Monoclinic AgTiV2O6 from first principles

AgTiV2O6 was derived from LiTiV2O6 (P1) by replacing Li by Ag.

We optimised the atoms and lattice with plane-wave PBEsol in Quantum ESPRESSO, keeping the symmetry. We then ran r2SCAN (VASP) on the result.

Computing times, on virtual CPUs of a shared server
Method | k-points | One run
PBEsol (Quantum ESPRESSO) | 9×5×9 | 5.5 min on 16 CPUs
r2SCAN (VASP) | 9×5×9 | not given
One run is the wall time to compute the 10-atom cell from scratch, at fixed geometry with those k-points, plus any analysis of its bands, orbitals and charges, which differs between methods.

The cell's proportions changed by 70% as it relaxed. The spins were started parallel, and another order may lie lower.

The crystal is monoclinic (Cm). Its primitive cell in extended XYZ format, in Å:
10
Lattice="0 -2.9457 0 -8.5537 0 0.6994 2.833 1.4729 -5.5456" pbc="T T T"
Ag -6.235 -1.473 -1.298
O -7.335 -1.473 0.462
O -2.514 -1.473 -3.48
O -0.607 0 -1.839
O -5.081 -1.473 -3.019
O -3.156 0 -1.43
O 1.497 0 -5.242
Ti -3.684 0 -3.252
V -0.15 0 -0.016
V -1.845 -1.473 -1.527

Ti has 6 O at 1.90 to 2.04 Å; V has 6 O at 1.88 to 2.06 Å.

Property | Method and value
Band gap (eV) | PBEsol gives 0.03, r2SCAN gives 0.29
Formation energy (eV/atom) | PBEsol gives −2.205
Spin moment per atom (μB) | PBEsol gives 0.30, r2SCAN gives 0.30
Volume per atom (Å³) | PBEsol gives 13.39

The PBEsol gap is so narrow that the bands may be crossed or inverted. The machine-learned potential SevenNet-l3i5 has no result, as it relaxes the crystal to another structure.